Relaxed structures: Mg2Zn2SSe3

A uniaxial stress strained Mg2Zn2SSe3 along [11-20]. Positive strain is tensile. The atoms and the rest of the lattice relaxed, so that the only stress is the imposed one.

Mg2Zn2SSe3 (P3m1), relaxed in r2SCAN:
{"group": "P3m1", "cell": {"a": 4.05, "c": 13.311}, "sites": [["Mg", "1b", "1/3", "2/3", 0.508], ["Mg", "1b", "1/3", "2/3", 0.9979], ["S", "1b", "1/3", "2/3", 0.6925], ["Se", "1b", "1/3", "2/3", 0.1919], ["Se", "1c", "2/3", "1/3", 0.4373], ["Se", "1c", "2/3", "1/3", 0.9276], ["Zn", "1c", "2/3", "1/3", 0.2533], ["Zn", "1c", "2/3", "1/3", 0.7433]]}

Mg2Zn2SSe3 (P3m1), relaxed in r2SCAN+D3(BJ)-ATM:
{"group": "P3m1", "cell": {"a": 4.032, "c": 13.262}, "sites": [["Mg", "1b", "1/3", "2/3", 0.5081], ["Mg", "1b", "1/3", "2/3", 0.998], ["S", "1b", "1/3", "2/3", 0.6926], ["Se", "1b", "1/3", "2/3", 0.1919], ["Se", "1c", "2/3", "1/3", 0.4373], ["Se", "1c", "2/3", "1/3", 0.9275], ["Zn", "1c", "2/3", "1/3", 0.2532], ["Zn", "1c", "2/3", "1/3", 0.7431]]}

Mg2Zn2SSe3 (P3m1), -2% uniaxial strain along [11-20], relaxed in r2SCAN:
{"group": "Cm", "cell": {"a": 7.072, "b": 3.969, "c": 13.364, "beta": 90.02}, "sites": [["Mg", "2a", 0.1667, 0.5, 0.5084], ["Mg", "2a", 0.1673, 0.5, 0.9984], ["S", "2a", 0.1632, 0.5, 0.6922], ["Se", "2a", 0.1626, 0.5, 0.1916], ["Se", "2a", 0.3375, 0, 0.4368], ["Se", "2a", 0.3382, 0, 0.927], ["Zn", "2a", 0.3318, 0, 0.7436], ["Zn", "2a", 0.3326, 0, 0.2537]]}

Mg2Zn2SSe3 (P3m1), -2% uniaxial strain along [11-20], relaxed in PBEsol:
{"group": "Cm", "cell": {"a": 7.036, "b": 3.948, "c": 13.341, "beta": 90.03}, "sites": [["Mg", "2a", 0.1668, 0.5, 0.5092], ["Mg", "2a", 0.1677, 0.5, 0.9989], ["S", "2a", 0.1629, 0.5, 0.693], ["Se", "2a", 0.1622, 0.5, 0.1921], ["Se", "2a", 0.3378, 0, 0.4359], ["Se", "2a", 0.3387, 0, 0.9258], ["Zn", "2a", 0.3317, 0, 0.7432], ["Zn", "2a", 0.3322, 0, 0.2536]]}

Mg2Zn2SSe3 (P3m1), -2% uniaxial strain along [11-20], relaxed in r2SCAN+D3(BJ)-ATM:
{"group": "Cm", "cell": {"a": 7.041, "b": 3.951, "c": 13.315, "beta": 90.02}, "sites": [["Mg", "2a", 0.1667, 0.5, 0.5086], ["Mg", "2a", 0.1674, 0.5, 0.9986], ["S", "2a", 0.1631, 0.5, 0.6922], ["Se", "2a", 0.1624, 0.5, 0.1915], ["Se", "2a", 0.3376, 0, 0.4367], ["Se", "2a", 0.3384, 0, 0.9269], ["Zn", "2a", 0.3319, 0, 0.7435], ["Zn", "2a", 0.3325, 0, 0.2537]]}

Mg2Zn2SSe3 (P3m1), -1% uniaxial strain along [11-20], relaxed in r2SCAN:
{"group": "Cm", "cell": {"a": 7.044, "b": 4.01, "c": 13.338, "beta": 90.01}, "sites": [["Mg", "2a", 0.1667, 0.5, 0.5082], ["Mg", "2a", 0.167, 0.5, 0.9982], ["S", "2a", 0.1649, 0.5, 0.6923], ["Se", "2a", 0.1646, 0.5, 0.1917], ["Se", "2a", 0.3355, 0, 0.4371], ["Se", "2a", 0.3358, 0, 0.9273], ["Zn", "2a", 0.3326, 0, 0.7435], ["Zn", "2a", 0.3329, 0, 0.2535]]}

Mg2Zn2SSe3 (P3m1), -1% uniaxial strain along [11-20], relaxed in PBEsol:
{"group": "Cm", "cell": {"a": 7.007, "b": 3.988, "c": 13.314, "beta": 90.01}, "sites": [["Mg", "2a", 0.1668, 0.5, 0.5089], ["Mg", "2a", 0.1672, 0.5, 0.9986], ["S", "2a", 0.1648, 0.5, 0.6931], ["Se", "2a", 0.1644, 0.5, 0.1924], ["Se", "2a", 0.3356, 0, 0.4362], ["Se", "2a", 0.336, 0, 0.9261], ["Zn", "2a", 0.3325, 0, 0.743], ["Zn", "2a", 0.3328, 0, 0.2534]]}

Mg2Zn2SSe3 (P3m1), -1% uniaxial strain along [11-20], relaxed in r2SCAN+D3(BJ)-ATM:
{"group": "Cm", "cell": {"a": 7.013, "b": 3.992, "c": 13.289, "beta": 90.01}, "sites": [["Mg", "2a", 0.1667, 0.5, 0.5084], ["Mg", "2a", 0.1671, 0.5, 0.9983], ["S", "2a", 0.1648, 0.5, 0.6924], ["Se", "2a", 0.1645, 0.5, 0.1917], ["Se", "2a", 0.3355, 0, 0.437], ["Se", "2a", 0.3359, 0, 0.9272], ["Zn", "2a", 0.3326, 0, 0.7433], ["Zn", "2a", 0.3329, 0, 0.2535]]}

Mg2Zn2SSe3 (P3m1), +1% uniaxial strain along [11-20], relaxed in r2SCAN:
{"group": "Cm", "cell": {"a": 6.985, "b": 4.091, "c": 13.283, "beta": 90.01}, "sites": [["Mg", "2a", 0.3334, 0, 0.5077], ["Mg", "2a", 0.3338, 0, 0.9976], ["S", "2a", 0.3316, 0, 0.6926], ["Se", "2a", 0.1689, 0.5, 0.4376], ["Se", "2a", 0.1693, 0.5, 0.9279], ["Se", "2a", 0.3312, 0, 0.1921], ["Zn", "2a", 0.1658, 0.5, 0.7431], ["Zn", "2a", 0.1662, 0.5, 0.2531]]}

Mg2Zn2SSe3 (P3m1), +1% uniaxial strain along [11-20], relaxed in PBEsol:
{"group": "Cm", "cell": {"a": 6.947, "b": 4.069, "c": 13.257, "beta": 90.01}, "sites": [["Mg", "2a", 0.3335, 0, 0.5084], ["Mg", "2a", 0.3339, 0, 0.998], ["S", "2a", 0.3314, 0, 0.6935], ["Se", "2a", 0.169, 0.5, 0.4367], ["Se", "2a", 0.1695, 0.5, 0.9267], ["Se", "2a", 0.331, 0, 0.1927], ["Zn", "2a", 0.1657, 0.5, 0.7426], ["Zn", "2a", 0.166, 0.5, 0.253]]}

Mg2Zn2SSe3 (P3m1), +1% uniaxial strain along [11-20], relaxed in r2SCAN+D3(BJ)-ATM:
{"group": "Cm", "cell": {"a": 6.953, "b": 4.072, "c": 13.234, "beta": 90.01}, "sites": [["Mg", "2a", 0.3334, 0, 0.5079], ["Mg", "2a", 0.3338, 0, 0.9977], ["S", "2a", 0.3315, 0, 0.6927], ["Se", "2a", 0.1689, 0.5, 0.4376], ["Se", "2a", 0.1694, 0.5, 0.9278], ["Se", "2a", 0.3311, 0, 0.192], ["Zn", "2a", 0.1658, 0.5, 0.743], ["Zn", "2a", 0.1661, 0.5, 0.2531]]}

Mg2Zn2SSe3 (P3m1), +2% uniaxial strain along [11-20], relaxed in r2SCAN:
{"group": "Cm", "cell": {"a": 6.955, "b": 4.131, "c": 13.254, "beta": 90.03}, "sites": [["Mg", "2a", 0.3335, 0, 0.5074], ["Mg", "2a", 0.3342, 0, 0.9973], ["S", "2a", 0.3298, 0, 0.6928], ["Se", "2a", 0.1712, 0.5, 0.4379], ["Se", "2a", 0.1719, 0.5, 0.9281], ["Se", "2a", 0.329, 0, 0.1923], ["Zn", "2a", 0.1648, 0.5, 0.743], ["Zn", "2a", 0.1656, 0.5, 0.2529]]}

Mg2Zn2SSe3 (P3m1), +2% uniaxial strain along [11-20], relaxed in PBEsol:
{"group": "Cm", "cell": {"a": 6.917, "b": 4.109, "c": 13.226, "beta": 90.02}, "sites": [["Mg", "2a", 0.3337, 0, 0.5081], ["Mg", "2a", 0.3345, 0, 0.9977], ["S", "2a", 0.3293, 0, 0.6936], ["Se", "2a", 0.1715, 0.5, 0.437], ["Se", "2a", 0.1724, 0.5, 0.927], ["Se", "2a", 0.3286, 0, 0.1929], ["Zn", "2a", 0.1646, 0.5, 0.7425], ["Zn", "2a", 0.1653, 0.5, 0.2528]]}

Mg2Zn2SSe3 (P3m1), +2% uniaxial strain along [11-20], relaxed in r2SCAN+D3(BJ)-ATM:
{"group": "Cm", "cell": {"a": 6.923, "b": 4.113, "c": 13.206, "beta": 90.02}, "sites": [["Mg", "2a", 0.3335, 0, 0.5076], ["Mg", "2a", 0.3343, 0, 0.9974], ["S", "2a", 0.3295, 0, 0.6929], ["Se", "2a", 0.1713, 0.5, 0.4379], ["Se", "2a", 0.1722, 0.5, 0.928], ["Se", "2a", 0.3288, 0, 0.1922], ["Zn", "2a", 0.1649, 0.5, 0.7429], ["Zn", "2a", 0.1655, 0.5, 0.2529]]}

Mg2Zn2SSe3 (P3m1), +2% uniaxial strain along [11-20], other dimensions held, relaxed in r2SCAN:
{"group": "Cm", "cell": {"a": 7.015, "b": 4.131, "c": 13.312, "beta": 90.0}, "sites": [["Mg", "2a", 0.3334, 0, 0.5073], ["Mg", "2a", 0.3338, 0, 0.9972], ["S", "2a", 0.331, 0, 0.6927], ["Se", "2a", 0.1698, 0.5, 0.4379], ["Se", "2a", 0.1702, 0.5, 0.9282], ["Se", "2a", 0.3305, 0, 0.1923], ["Zn", "2a", 0.1653, 0.5, 0.7432], ["Zn", "2a", 0.166, 0.5, 0.253]]}

Mg2Zn2SSe3 (P3m1), +2% uniaxial strain along [11-20], other dimensions held, relaxed in PBEsol:
{"group": "Cm", "cell": {"a": 6.977, "b": 4.109, "c": 13.286, "beta": 90.0}, "sites": [["Mg", "2a", 0.3335, 0, 0.508], ["Mg", "2a", 0.3341, 0, 0.9976], ["S", "2a", 0.3308, 0, 0.6935], ["Se", "2a", 0.1699, 0.5, 0.437], ["Se", "2a", 0.1705, 0.5, 0.927], ["Se", "2a", 0.3303, 0, 0.193], ["Zn", "2a", 0.1652, 0.5, 0.7427], ["Zn", "2a", 0.1658, 0.5, 0.2529]]}

Mg2Zn2SSe3 (P3m1), +2% uniaxial strain along [11-20], other dimensions held, relaxed in r2SCAN+D3(BJ)-ATM:
{"group": "Cm", "cell": {"a": 6.984, "b": 4.113, "c": 13.262, "beta": 90.0}, "sites": [["Mg", "2a", 0.3334, 0, 0.5075], ["Mg", "2a", 0.3339, 0, 0.9973], ["S", "2a", 0.3309, 0, 0.6928], ["Se", "2a", 0.1698, 0.5, 0.4378], ["Se", "2a", 0.1703, 0.5, 0.9281], ["Se", "2a", 0.3304, 0, 0.1923], ["Zn", "2a", 0.1654, 0.5, 0.743], ["Zn", "2a", 0.1659, 0.5, 0.2529]]}
